Relaxed structures: AlBN2

In AlBN2, every B atom was replaced by P, Sc or Ga. Each began in the structure of AlBN2, and the atoms and the lattice relaxed within its symmetry.

AlPN2 (P-4m2), unstable to distortion according to a learned potential, relaxed in PBEsol (VASP):
{"group": "P-4m2", "cell": {"a": 3.33, "c": 3.808}, "sites": [["Al", "1a", 0, 0, 0], ["N", "2g", 0, 0.5, 0.7245], ["P", "1c", 0.5, 0.5, 0.5]]}

AlPN2 (P-4m2), held on the lattice of AlBN2, relaxed in PBEsol (VASP):
{"group": "P-4m2", "cell": {"a": 2.796, "c": 4.126}, "sites": [["Al", "1a", 0, 0, 0], ["N", "2g", 0, 0.5, 0.7166], ["P", "1c", 0.5, 0.5, 0.5]]}
